Relaxed structures: SiGe7

One point defect at a time was put into strained SiGe7: Si-on-Ge antisite (site 2 of 4); Si interstitial; H interstitial. The perfect cell has 32 atoms. Its lattice was held, and the atoms relaxed.

A neutral Si-on-Ge antisite (site 2 of 4) in SiGe7 (Cmm2), under -1% of biaxial strain in the (110) plane, 32-atom cell, relaxed in PBEsol (GPAW):
{"group": "Fmm2", "cell": {"a": 15.826, "b": 16.065, "c": 11.191}, "sites": [["Ge", "4a", 0, 0, 0.2493], ["Ge", "8b", 0.25, 0.25, 0.2493], ["Ge", "8c", 0, 0.1244, 0.629], ["Ge", "8c", 0, 0.1268, 0.127], ["Ge", "8d", 0.1244, 0, 0.872], ["Ge", "8d", 0.1267, 0, 0.374], ["Ge", "16e", 0.1235, 0.2499, 0.3744], ["Ge", "16e", 0.1247, 0.1247, 0.5], ["Ge", "16e", 0.1247, 0.1247, 0.9989], ["Ge", "16e", 0.2499, 0.1234, 0.1266], ["Si", "4a", 0, 0, 0.7494], ["Si", "8c", 0, 0.2494, 0.7497], ["Si", "8d", 0.2494, 0, 0.7496]]}

A neutral Si interstitial in SiGe7 (Cmm2), under -1% of biaxial strain in the (110) plane, 32-atom cell, relaxed in PBEsol (GPAW):
33
Lattice="5.5953 -7.9129 0 5.5953 7.9129 0 -5.5953 0 8.0325" pbc="T T T"
Si 5.548 -7.828 0
Ge 5.564 -3.911 0
Si 1.402 -1.918 0
Ge 4.194 -1.896 0
Ge 9.715 -1.895 0
Si 5.573 0.057 0
Ge 4.096 1.926 0
Ge 9.734 2.039 0
Ge 5.494 3.929 0
Ge 2.765 -5.885 2.008
Ge 6.915 -3.89 2.03
Ge 8.327 -1.915 2.006
Ge 1.327 0.101 2.022
Ge 6.923 0.068 1.974
Ge 2.761 2.064 2.025
Ge 2.82 -1.907 2.119
Ge 6.926 3.993 2.062
Ge 4.231 5.97 3.915
Ge 4.159 -5.843 4.01
Si -0.034 -3.913 4.033
Si 5.562 -3.913 3.999
Ge -0.039 0.08 4.044
Ge 5.556 0.08 3.989
Ge 4.159 2.07 4.022
Ge 4.231 -1.943 4.118
Ge 2.82 6.006 5.913
Ge 2.761 -5.848 6.007
Ge 1.32 -3.89 6.003
Ge 2.732 -1.915 6.026
Ge 6.922 0.101 6.011
Ge 2.765 2.027 6.024
Ge 1.33 3.993 5.971
Ge 1.327 0.068 6.059

A neutral H interstitial in SiGe7 (Cmm2), under -1% of biaxial strain in the (110) plane, 32-atom cell, relaxed in PBEsol (GPAW):
33
Lattice="5.5953 -7.9129 0 5.5953 7.9129 0 -5.5953 0 8.0325" pbc="T T T"
H 0.68 0 0.949
Ge 6.948 0 1.942
Ge 6.935 -3.947 2.003
Ge 2.846 -2.055 1.992
Ge 8.368 -1.973 1.977
Ge 8.368 1.973 1.977
Ge 2.846 2.055 1.992
Ge 6.935 3.947 2.003
Ge 1.645 0 2.373
Ge 5.573 0 3.944
Ge 4.181 -5.896 3.982
Si 5.592 -3.964 3.993
Ge 4.211 -2.019 4.007
Ge 4.211 2.019 4.007
Si 5.592 3.964 3.993
Ge 4.181 5.896 3.982
Ge -0.055 0 4.084
Ge 6.969 0 5.929
Ge 2.778 -5.925 5.987
Ge 1.345 -3.96 5.965
Ge 2.758 -1.992 5.972
Ge 2.758 1.992 5.972
Ge 1.345 3.96 5.965
Ge 2.778 5.925 5.987
Ge 1.358 0 6.062
Si 5.356 0 7.674
Ge -0.012 -3.951 7.993
Ge 4.129 -2.011 7.978
Ge -1.405 -1.949 7.988
Si -0.018 0 8.019
Ge -1.405 1.949 7.988
Ge 4.129 2.011 7.978
Ge -0.012 3.951 7.993
